Relaxed structures: Mo2RuCo

In Mo2RuCo, every Ru atom was replaced by Ni, Cu, Ir or Pt. Each began in the structure of Mo2RuCo, and the atoms and the lattice relaxed within its symmetry.

Mo2RuCo (P3m1), spin-polarized, unstable to distortion according to a learned potential, relaxed in PBEsol (VASP):
{"group": "P3m1", "cell": {"a": 2.704, "c": 8.666}, "sites": [["Co", "1a", 0, 0, 0.8788], ["Mo", "1a", 0, 0, 0.3609], ["Mo", "1c", "2/3", "1/3", 0.6458], ["Ru", "1c", "2/3", "1/3", 0.1145]]}

Mo2NiCo (P3m1), spin-polarized, unstable to distortion according to a learned potential, relaxed in PBEsol (VASP):
{"group": "P3m1", "cell": {"a": 2.669, "c": 8.449}, "sites": [["Co", "1a", 0, 0, 0.8847], ["Mo", "1a", 0, 0, 0.355], ["Mo", "1c", "2/3", "1/3", 0.6485], ["Ni", "1c", "2/3", "1/3", 0.1118]]}

Mo2CuCo (P3m1), spin-polarized, unstable to distortion according to a learned potential, relaxed in PBEsol (VASP):
{"group": "P3m1", "cell": {"a": 2.67, "c": 8.654}, "sites": [["Co", "1a", 0, 0, 0.8782], ["Cu", "1c", "2/3", "1/3", 0.1079], ["Mo", "1a", 0, 0, 0.3648], ["Mo", "1c", "2/3", "1/3", 0.6491]]}

Mo2PtCo (P3m1), spin-polarized, unstable to distortion according to a learned potential, relaxed in PBEsol (VASP):
{"group": "P3m1", "cell": {"a": 2.726, "c": 8.755}, "sites": [["Co", "1a", 0, 0, 0.8714], ["Mo", "1a", 0, 0, 0.3679], ["Mo", "1c", "2/3", "1/3", 0.6469], ["Pt", "1c", "2/3", "1/3", 0.1137]]}

Mo2NiCo (P3m1), held on the lattice of Mo2RuCo, spin-polarized, relaxed in r2SCAN (VASP):
{"group": "P3m1", "cell": {"a": 2.727, "c": 8.776}, "sites": [["Co", "1a", 0, 0, 0.8857], ["Mo", "1a", 0, 0, 0.356], ["Mo", "1c", "2/3", "1/3", 0.6439], ["Ni", "1c", "2/3", "1/3", 0.1144]]}

Mo2NiCo (P3m1), held on the lattice of Mo2RuCo, spin-polarized, relaxed in PBEsol (VASP):
{"group": "P3m1", "cell": {"a": 2.704, "c": 8.666}, "sites": [["Co", "1a", 0, 0, 0.883], ["Mo", "1a", 0, 0, 0.3553], ["Mo", "1c", "2/3", "1/3", 0.6483], ["Ni", "1c", "2/3", "1/3", 0.1134]]}
